Computed properties of Zr2AuZn (P4/mmm)

The starting structure is a calculated one from the Alexandria database (agm003171617).

Method
PBEsol: plane-wave DFT (our DFT code), gave the structure
PET-OMat-S: machine-learned potential, relaxed for itself

Computing times, on virtual CPUs of a shared AMD EPYC server
Method | k-points | One run
PBEsol (our DFT code) | 12×12×5 | 26 s on 1 CPU
r2SCAN (our DFT code) | 12×12×5 | 35 s on 1 CPU
HSE06 (our DFT code) | 10×10×4 | 64 s on 2 CPUs
HISS (our DFT code) | 10×10×4 | 63 s on 2 CPUs
RPA@r2SCAN (VASP) | n/a | not given
PET-OMat-S | n/a | under 1 s on 1 CPU
One run is the wall time to compute the 4-atom cell from scratch, at fixed geometry with those k-points, plus any analysis of its bands, orbitals and charges, which differs between methods. The RPA's time for a cell covers about twenty starts of its program, on the primitive cell and several k-meshes, which count as one run.

The plasma energy is the unscreened one, from the bands' slopes on the Fermi surface, which was sampled on a fine grid of its own, and not on the k-mesh. It is not the plasmon's energy, which is shifted by transitions between bands. Among metals that have been measured, Drude fits to optical data mostly come within 10% of such values for simple and noble metals. They are up to about 40% lower for transition metals and their compounds, and lower still for strongly correlated ones. The mean over directions is a root mean square. Spin-orbit coupling can matter with Au: in tests on metals with 5d elements, it lowered the plasma energy by 5% typically and 17% at most. The product ρλ of resistivity and mean free path follows from the Fermi surface alone, which was sampled on a fine grid of its own, and not on the k-mesh. It assumes one mean free path λ for all electrons, and gives neither ρ nor λ by itself. The smaller it is, the less resistivity a thin film's or wire's surfaces add. As a guide to real films it is rough: among metals that have been measured, fits to resistivity against thickness match it for some, and are larger for most, at times tenfold. The mean over directions is a harmonic one. Spin-orbit coupling can matter with Au: in tests on W and Pt, it raised ρλ by 10 to 25%.

Structure
data_Zr2AuZn
_symmetry_space_group_name_H-M 'P4/mmm'
_symmetry_Int_Tables_number 123
_cell_length_a 3.09
_cell_length_b 3.09
_cell_length_c 7.72
_cell_angle_alpha 90
_cell_angle_beta 90
_cell_angle_gamma 90
loop_
_atom_site_label
_atom_site_fract_x
_atom_site_fract_y
_atom_site_fract_z
Zn1 0.5 0.5 0.5
Zr1 0 0 0.2581
Au1 0.5 0.5 0

Properties
Property | Method and value
Formation energy (eV/atom) | PBEsol gives −0.399, PET-OMat-S gives −0.399
Volume per atom (Å³) | PBEsol gives 18.43, PET-OMat-S gives 19.18
Drude plasma energy (mean over directions), in eV | PBEsol gives 5.13
Resistivity times mean free path, ρλ (mean over directions), in 10⁻¹⁶ Ω m² | PBEsol gives 9.53

It has no band gap in PBEsol, and the states at the Fermi level are mainly Zr d. It has none in HSE06 or HISS either.

Stability
At 0 K, PBEsol finds an imaginary vibration in a supercell of 128 atoms, which may only come from too few k-points, though PBEsol in the program GPAW finds no imaginary vibration at the zone centre. The RPA's numerical error is about 5 meV per atom in a crystal with a clear gap and 15 in one without, or at times three times that, so it doesn't resolve smaller differences. In RPA@r2SCAN (VASP), at the PBEsol geometry and so with some strain energy, this crystal's formation energy from the elements is −0.360 eV/atom.